Magnetic moments of SrFeB3O7 (Cmme)

The starting structure is that of CaAlB3O7 (Cmme), with Al replaced by Fe, and Ca replaced by Sr.

Method
VASP relaxed the atoms and the lattice in PBE+U, with PBE PAW potentials (B, O, Fe_pv, Sr_sv), a 520 eV cutoff, Gaussian smearing of 0.05 eV, U = 5.3 eV on Fe d and 4×4×5 k-points along the computed cell's own vectors. r2SCAN was run once at that geometry, with no U, from the same starting spins. The spins are collinear and spin–orbit coupling is left out, so no moment has an orbital part. An atom's moment is the part within a sphere round it, so the atoms' moments needn't add up to the cell's. In a test, such moments on V to Ni lay typically 0.2 to 0.4 μB from measured ordered moments. In a test, a search of spin orders like the one below ended with antiparallel spins for three in four known antiferromagnets, and with parallel ones for seven in eight ferromagnets.

Computing times, on virtual CPUs of a shared server
Method | k-points | Work | Runs | Total CPU time
PBE+U (VASP) | 4×4×5 | 1 cell of 24 atoms, relaxed | 4 | 62 min
r2SCAN (VASP) | 4×4×5 | 1 cell of 24 atoms, fixed geometry | 1 | 33 min
A total includes any relaxation, mostly from another method's geometry, and further runs for band edges, spin states, other properties or references, whose cells and meshes can differ.

The PBE+U formation energy is against the pure elements, each relaxed by the same method but with no U on Fe. It includes the fitted corrections of Wang et al. (2021) that the Materials Project uses: −0.687 eV for each O and −2.256 eV for each Fe. In a test on known compounds, such values lay typically 0.05 eV per atom from measured enthalpies, and over 0.18 in one case of ten. It doesn't show whether the crystal is stable against other compounds.

Structure
The crystal is orthorhombic (Cmme). Its 24-atom cell in fractional coordinates:
a, b, c = 7.269, 7.269, 4.634 Å; α, β, γ = 90°, 90°, 111.5°
B 0.8628 0.1372 0.4628
B 0.3628 0.6372 0.5372
B 0.25 0.25 0.5
B 0.6372 0.3628 0.4628
B 0.1372 0.8628 0.5372
B 0.75 0.75 0.5
O 0.1338 0.8662 0.233
O 0.6338 0.3662 0.767
O 0.2792 0.4278 0.6836
O 0.5722 0.7208 0.6836
O 0.2208 0.0722 0.6836
O 0.7208 0.5722 0.3164
O 0.9278 0.7792 0.6836
O 0.8662 0.1338 0.767
O 0.4278 0.2792 0.3164
O 0.75 0.25 0.3405
O 0.25 0.75 0.6595
O 0.7792 0.9278 0.3164
O 0.0722 0.2208 0.3164
O 0.3662 0.6338 0.233
Fe 0.5 0.5 0
Fe 0 0 0
Sr 0 0.5 0
Sr 0.5 0 0

Spin moments in μB, in the same order of atoms:
PBE+U: −0.01 0.01 0.00 0.01 −0.01 0.00 −0.11 0.11 0.07 0.07 −0.07 0.07 −0.07 −0.11 0.07 0.00 0.00 −0.07 −0.07 0.11 4.30 −4.30 0.00 0.00
r2SCAN: −0.01 0.01 0.00 0.01 −0.01 0.00 −0.14 0.14 0.08 0.08 −0.08 0.08 −0.08 −0.14 0.08 0.00 0.00 −0.08 −0.08 0.14 4.14 −4.14 0.00 0.00

Results
Property | Method and value
Net spin moment of the 24-atom cell | PBE+U gives 0.00 μB, r2SCAN gives 0.00 μB
Formation energy | PBE+U gives −2.775 eV/atom
Volume | PBE+U gives 9.49 Å³ per atom

In PBE+U the state given has antiparallel spins that cancel, and a gap at the computed k-points. Its spins started with sizes of 5 μB on Fe. The crystal was first relaxed from a start with parallel spins, and one other pattern of signs was then tried at that geometry. That lay 11 meV per atom of Fe below the first state, so it was relaxed in its turn and is the one given. The first had parallel spins, with a net moment of 10.00 μB for this cell. An order that wasn't tried may lie lower. The relaxation kept the symmetry of the atoms and their starting spins. Any distortions of under 0.02 Å were then averaged out.